Relaxed structures: Mo2MnVPt4

In Mo2MnVPt4, every Mo atom was replaced by Zr or Hf. Each began in the structure of Mo2MnVPt4, and the atoms and the lattice relaxed within its symmetry.

Mo2MnVPt4 (Cmmm), spin-polarized, relaxed in N12 (VASP):
{"group": "Cmmm", "cell": {"a": 5.374, "b": 7.959, "c": 5.362}, "sites": [["Mn", "2d", 0, 0, 0.5], ["Mo", "2a", 0, 0, 0], ["Mo", "2c", 0, 0.5, 0.5], ["Pt", "8m", 0.25, 0.25, 0.2496], ["V", "2b", 0, 0.5, 0]]}

Mo2MnVPt4 (Cmmm), spin-polarized, relaxed in r2SCAN+rVV10 (our DFT code) (doubtful):
{"group": "Cmmm", "cell": {"a": 5.433, "b": 7.947, "c": 5.419}, "sites": [["Mn", "2d", 0, 0, 0.5], ["Mo", "2a", 0, 0, 0], ["Mo", "2c", 0, 0.5, 0.5], ["Pt", "8m", 0.25, 0.25, 0.2488], ["V", "2b", 0, 0.5, 0]]}

Zr2MnVPt4 (Cmmm), spin-polarized, relaxed in PBEsol (our DFT code) (doubtful):
{"group": "Cmmm", "cell": {"a": 5.619, "b": 7.941, "c": 5.631}, "sites": [["Mn", "2d", 0, 0, 0.5], ["Pt", "8m", 0.25, 0.25, 0.2489], ["V", "2b", 0, 0.5, 0], ["Zr", "2a", 0, 0, 0], ["Zr", "2c", 0, 0.5, 0.5]]}

Zr2MnVPt4 (Cmmm), spin-polarized, relaxed in r2SCAN+rVV10 (our DFT code):
{"group": "Cmmm", "cell": {"a": 5.784, "b": 7.834, "c": 5.75}, "sites": [["Mn", "2d", 0, 0, 0.5], ["Pt", "8m", 0.25, 0.25, 0.2483], ["V", "2b", 0, 0.5, 0], ["Zr", "2a", 0, 0, 0], ["Zr", "2c", 0, 0.5, 0.5]]}

Hf2MnVPt4 (Cmmm), spin-polarized, relaxed in PBEsol (our DFT code) (doubtful):
{"group": "Cmmm", "cell": {"a": 5.612, "b": 7.887, "c": 5.627}, "sites": [["Hf", "2a", 0, 0, 0], ["Hf", "2c", 0, 0.5, 0.5], ["Mn", "2d", 0, 0, 0.5], ["Pt", "8m", 0.25, 0.25, 0.2489], ["V", "2b", 0, 0.5, 0]]}

Hf2MnVPt4 (Cmmm), spin-polarized, relaxed in r2SCAN+rVV10 (our DFT code):
{"group": "Cmmm", "cell": {"a": 5.755, "b": 7.789, "c": 5.724}, "sites": [["Hf", "2a", 0, 0, 0], ["Hf", "2c", 0, 0.5, 0.5], ["Mn", "2d", 0, 0, 0.5], ["Pt", "8m", 0.25, 0.25, 0.2484], ["V", "2b", 0, 0.5, 0]]}

Hf2MnVPt4 (Cmmm), spin-polarized, relaxed in HSE06 (our DFT code):
{"group": "Cmmm", "cell": {"a": 5.809, "b": 7.781, "c": 5.801}, "sites": [["Hf", "2a", 0, 0, 0], ["Hf", "2c", 0, 0.5, 0.5], ["Mn", "2d", 0, 0, 0.5], ["Pt", "8m", 0.25, 0.25, 0.2478], ["V", "2b", 0, 0.5, 0]]}

Hf2MnVPt4 (Cmmm), held on the lattice of Mo2MnVPt4, spin-polarized, relaxed in r2SCAN (our DFT code):
{"group": "Cmmm", "cell": {"a": 5.456, "b": 7.966, "c": 5.441}, "sites": [["Hf", "2a", 0, 0, 0], ["Hf", "2c", 0, 0.5, 0.5], ["Mn", "2d", 0, 0, 0.5], ["Pt", "8m", 0.25, 0.25, 0.2495], ["V", "2b", 0, 0.5, 0]]}

Hf2MnVPt4 (Cmmm), held on the lattice of Mo2MnVPt4, spin-polarized, relaxed in PBEsol (our DFT code):
{"group": "Cmmm", "cell": {"a": 5.371, "b": 7.945, "c": 5.36}, "sites": [["Hf", "2a", 0, 0, 0], ["Hf", "2c", 0, 0.5, 0.5], ["Mn", "2d", 0, 0, 0.5], ["Pt", "8m", 0.25, 0.25, 0.2503], ["V", "2b", 0, 0.5, 0]]}

Hf2MnVPt4 (Cmmm), held on the lattice of Mo2MnVPt4, spin-polarized, relaxed in N12 (VASP):
{"group": "Cmmm", "cell": {"a": 5.374, "b": 7.96, "c": 5.362}, "sites": [["Hf", "2a", 0, 0, 0], ["Hf", "2c", 0, 0.5, 0.5], ["Mn", "2d", 0, 0, 0.5], ["Pt", "8m", 0.25, 0.25, 0.2506], ["V", "2b", 0, 0.5, 0]]}

Hf2MnVPt4 (Cmmm), held on the lattice of Mo2MnVPt4, spin-polarized, relaxed in r2SCAN+rVV10 (our DFT code):
{"group": "Cmmm", "cell": {"a": 5.432, "b": 7.949, "c": 5.418}, "sites": [["Hf", "2a", 0, 0, 0], ["Hf", "2c", 0, 0.5, 0.5], ["Mn", "2d", 0, 0, 0.5], ["Pt", "8m", 0.25, 0.25, 0.2496], ["V", "2b", 0, 0.5, 0]]}
